Trigonal Ni3AlB6O15 from first principles

The starting structure is that of Al4B6O15 (R3), with the Al on one of its sites replaced by Ni.

VASP relaxed the atoms and the lattice in PBE+U, with PBE PAW potentials (B, O, Al, Ni_pv), a 520 eV cutoff, Gaussian smearing of 0.05 eV, U = 6.2 eV on Ni d and 4×4×4 k-points along the computed cell's own vectors. r2SCAN was run once at that geometry, with no U, from the same starting spins. The spins are collinear and spin–orbit coupling is left out, so no moment has an orbital part. An atom's moment is the part within a sphere round it, so the atoms' moments needn't add up to the cell's. In a test, such moments on V to Ni lay typically 0.2 to 0.4 μB from measured ordered moments. In a test, a search of spin orders like the one below ended with antiparallel spins for three in four known antiferromagnets, and with parallel ones for seven in eight ferromagnets.

Computing times, on virtual CPUs of a shared Intel Xeon server
Method | k-points | Work | Runs | Total CPU time
PBE+U (VASP) | 4×4×4 | 1 cell of 25 atoms, relaxed | 8 | 3.7 h
r2SCAN (VASP) | 4×4×4 | 1 cell of 25 atoms, fixed geometry | 1 | 39 min
A total includes any relaxation, mostly from another method's geometry, and further runs for band edges, spin states, other properties or references, whose cells and meshes can differ.

The PBE+U formation energy is against the pure elements, each relaxed by the same method but with no U on Ni. It includes the fitted corrections of Wang et al. (2021) that the Materials Project uses: −0.687 eV for each O and −2.541 eV for each Ni. In a test on known compounds, such values lay typically 0.05 eV per atom from measured enthalpies, and over 0.18 in one case of ten. It doesn't show whether the crystal is stable against other compounds.

The crystal is trigonal, R3 (No. 146, hexagonal axes), with a = 11.964 Å, c = 6.550 Å. These and the sites are of the conventional cell, and the computed one has 25 atoms.

Element | Site | Position | Spin moment in PBE+U (μB) | Spin moment in r2SCAN (μB)
B | 9b | 0.4844, 0.1965, 0.0153 | 0.02 | 0.01
B | 9b | 0.1323, 0.1973, 0.3396 | 0.01 | 0.01
O | 9b | 0.3808, 0.2038, 0.0977 | −0.17 | −0.05
O | 9b | 0.0288, 0.1621, 0.4723 | −0.01 | 0.00
O | 9b | 0.5660, 0.1879, 0.1532 | −0.06 | 0.02
O | 9b | 0.1160, 0.1494, 0.1448 | −0.06 | −0.02
O | 9b | 0.0490, 0.6379, 0.0651 | −0.13 | −0.02
Al | 3a | 0, 0, 0.9978 | 0.00 | 0.00
Ni | 9b | 0.6384, 0.0756, 0.2734 | 1.47 | 1.07

Net spin moment of the 25-atom cell: PBE+U gives 3.00 μB, r2SCAN gives 3.00 μB
Formation energy: PBE+U gives −2.313 eV/atom
Volume: PBE+U gives 10.83 Å³ per atom

In PBE+U the state given has parallel spins, and a gap at the computed k-points. Its spins started with sizes of 3 μB on Ni. The crystal was first relaxed from a start with parallel spins, and one other pattern of signs was then tried at that geometry. The first state is the one given. The other had antiparallel spins that don't cancel, with a net moment of 1.00 μB for this cell, and lay 41 meV per atom of Ni above it. An order that wasn't tried may lie lower. The relaxation kept the symmetry of the atoms and their starting spins. Any distortions of under 0.02 Å were then averaged out.